Hexagonal Li6CO from first principles

The starting structure is that of Li3N (P6_3/mmc), with N replaced by equal parts of C and O in one ordered arrangement.

How was it computed?
The geometry is from PBE (Quantum ESPRESSO, 40 Ry cutoff) under symmetry constraints. Values from the machine-learned potential MACE-MPA-0 and r2SCAN (VASP) follow a separate relaxation.

Computing times, on virtual CPUs of a shared server
Method | k-points | One run
PBE (Quantum ESPRESSO) | 11×11×5 | 59 s on 1 CPU
r2SCAN (VASP) | 11×11×5 | not given
MACE-MPA-0 | n/a | under 1 s on 1 CPU
One run is the wall time to compute the 8-atom cell from scratch, at fixed geometry with those k-points, plus any analysis of its bands, orbitals and charges, which differs between methods.

A machine-learned potential finds that this structure, once disturbed, distorts and gains at least 36 meV per atom. The density of states is a broadened average over interpolated bands, and can be 20% or more from the value at the Fermi level itself. The formation energy's elemental references include diamond-cubic C.

Where are the atoms?
data_Li6CO
_symmetry_space_group_name_H-M 'P-6m2'
_symmetry_Int_Tables_number 187
_cell_length_a 3.704
_cell_length_b 3.704
_cell_length_c 6.57
_cell_angle_alpha 90
_cell_angle_beta 90
_cell_angle_gamma 120
loop_
_atom_site_label
_atom_site_fract_x
_atom_site_fract_y
_atom_site_fract_z
Li1 0.3333 0.6667 0
Li2 0.3333 0.6667 0.5
Li3 0.6667 0.3333 0.3372
Li4 0 0 0.1927
C1 0 0 0.5
O1 0.6667 0.3333 0

What is known of its stability?
At 0 K, MACE-MPA-0 finds a vibration that is very soft or unstable.

What does the calculation predict?
Formation energy (eV/atom): PBE gives −0.364, MACE-MPA-0 gives −0.397
Volume per atom (Å³): PBE gives 9.76, MACE-MPA-0 gives 9.91, r2SCAN gives 9.53
Density of states at E_F (states/eV per atom): PBE gives 0.11, r2SCAN gives 0.08

It has no band gap in PBE, and the states at the Fermi level are mainly C p and Li p.